Relaxed structures: Cu3SbTe4

The Cu and Sb atoms of Cu3SbTe4 were arranged in different patterns on the sites that they share. All patterns used one cell of 16 atoms with 8 of these sites, and the atoms and the lattice relaxed.

Cu3SbTe4 (Fmm2), I-42m order, relaxed in PBEsol (VASP):
{"group": "Fmm2", "cell": {"a": 8.513, "b": 8.536, "c": 11.987}, "sites": [["Cu", "4a", 0, 0, 0.0001], ["Cu", "8b", 0.25, 0.25, 0.2498], ["Sb", "4a", 0, 0, 0.4996], ["Te", "8c", 0, 0.227, 0.8633], ["Te", "8d", 0.2277, 0, 0.137]]}
